Tetragonal Sc3Li2Zn from first principles

Sc3Li2Zn was derived from Sc3Pd2Zn (P4/mmm) by replacing Pd by Ni, then replacing Ni by Li.

Method
PBEsol: plane-wave DFT (our DFT code), gave the structure
HSE06: hybrid DFT (our DFT code), relaxed for itself
MACE-MPA-0: machine-learned potential, relaxed for itself
r2SCAN: meta-GGA DFT (our DFT code), relaxed for itself

Computing times, on virtual CPUs of a shared AMD EPYC server
Method | k-points | One run
PBEsol (our DFT code) | 13×13×4 | 35 s on 1 CPU
r2SCAN (our DFT code) | 13×13×4 | 23 s on 1 CPU
MS-PBEl (VASP) | 13×13×4 | not given
HSE06 (our DFT code) | 11×11×3 | 35 s on 4 CPUs
MACE-MPA-0 | n/a | under 1 s on 1 CPU
One run is the wall time to compute the 6-atom cell from scratch, at fixed geometry with those k-points, plus any analysis of its bands, orbitals and charges, which differs between methods.

HSE06 tends to make a metal's bands too wide and its moments too large, so a GGA is often nearer to measurement. The density of states is a broadened average over interpolated bands, and can be 20% or more from the value at the Fermi level itself.

Structure
data_Sc3Li2Zn
_symmetry_space_group_name_H-M 'P4/mmm'
_symmetry_Int_Tables_number 123
_cell_length_a 3.372
_cell_length_b 3.372
_cell_length_c 10.357
_cell_angle_alpha 90
_cell_angle_beta 90
_cell_angle_gamma 90
loop_
_atom_site_label
_atom_site_fract_x
_atom_site_fract_y
_atom_site_fract_z
Sc1 0 0 0
Sc2 0 0 0.3471
Zn1 0.5 0.5 0.5
Li1 0.5 0.5 0.1731

Properties
Property | PBEsol | HSE06 | MACE-MPA-0 | r2SCAN
Formation energy (eV/atom) | 0.017 | 0.002 | 0.007 | 0.000
Volume per atom (Å³) | 19.62 | 20.44 | 20.23 | 20.30
Bulk modulus (GPa) | 46 | 46 | 40 | 46
Density of states at E_F (states/eV per atom) | 1.27 | 0.75 | n/a | 1.10
Shear modulus (GPa) | 25 | 28 | 23 | 24
Debye temperature from elasticity (K) | 352 | 375 | 339 | 347
Highest phonon at Γ (cm⁻¹) | 363 | 373 | 325 | 371

It has no band gap in PBEsol, and the states at the Fermi level are mainly Sc d. It has none in HSE06 either.

Stability
At 0 K, PBEsol finds no imaginary vibration at the zone centre.